Relaxed structures: V2CoNiSi8

Biaxial strain was applied to V2CoNiSi8 in the (0001) plane. Positive strain is tensile. The atoms and the rest of the lattice relaxed, so that the only stress is the imposed one.

V2CoNiSi8 (R3m), -1% biaxial strain in the (0001) plane, relaxed in PBE (VASP):
{"group": "R3m", "cell": {"a": 3.614, "c": 44.215}, "sites": [["Co", "3a", 0, 0, 0.7455], ["Ni", "3a", 0, 0, 0.0043], ["Si", "3a", 0, 0, 0.0586], ["Si", "3a", 0, 0, 0.1952], ["Si", "3a", 0, 0, 0.3144], ["Si", "3a", 0, 0, 0.4346], ["Si", "3a", 0, 0, 0.5548], ["Si", "3a", 0, 0, 0.6933], ["Si", "3a", 0, 0, 0.7974], ["Si", "3a", 0, 0, 0.9517], ["V", "3a", 0, 0, 0.2544], ["V", "3a", 0, 0, 0.4958]]}

V2CoNiSi8 (R3m), +1% biaxial strain in the (0001) plane, relaxed in PBE (VASP):
{"group": "R3m", "cell": {"a": 3.687, "c": 43.744}, "sites": [["Co", "3a", 0, 0, 0.7453], ["Ni", "3a", 0, 0, 0.0045], ["Si", "3a", 0, 0, 0.059], ["Si", "3a", 0, 0, 0.1954], ["Si", "3a", 0, 0, 0.3148], ["Si", "3a", 0, 0, 0.4341], ["Si", "3a", 0, 0, 0.5548], ["Si", "3a", 0, 0, 0.6929], ["Si", "3a", 0, 0, 0.7974], ["Si", "3a", 0, 0, 0.9516], ["V", "3a", 0, 0, 0.2545], ["V", "3a", 0, 0, 0.4956]]}

V2CoNiSi8 (R3m), +2% biaxial strain in the (0001) plane, relaxed in PBE (VASP):
{"group": "R3m", "cell": {"a": 3.723, "c": 43.508}, "sites": [["Co", "3a", 0, 0, 0.2548], ["Ni", "3a", 0, 0, 0.9955], ["Si", "3a", 0, 0, 0.0485], ["Si", "3a", 0, 0, 0.2026], ["Si", "3a", 0, 0, 0.3074], ["Si", "3a", 0, 0, 0.4451], ["Si", "3a", 0, 0, 0.5661], ["Si", "3a", 0, 0, 0.6849], ["Si", "3a", 0, 0, 0.8046], ["Si", "3a", 0, 0, 0.9407], ["V", "3a", 0, 0, 0.5044], ["V", "3a", 0, 0, 0.7453]]}

V2CoNiSi8 (R3m), +2% biaxial strain in the (0001) plane, other dimensions held, relaxed in PBE (VASP):
{"group": "R3m", "cell": {"a": 3.723, "c": 43.974}, "sites": [["Co", "3a", 0, 0, 0.2548], ["Ni", "3a", 0, 0, 0.9955], ["Si", "3a", 0, 0, 0.0483], ["Si", "3a", 0, 0, 0.2028], ["Si", "3a", 0, 0, 0.3071], ["Si", "3a", 0, 0, 0.4453], ["Si", "3a", 0, 0, 0.566], ["Si", "3a", 0, 0, 0.6851], ["Si", "3a", 0, 0, 0.8045], ["Si", "3a", 0, 0, 0.9409], ["V", "3a", 0, 0, 0.5044], ["V", "3a", 0, 0, 0.7454]]}
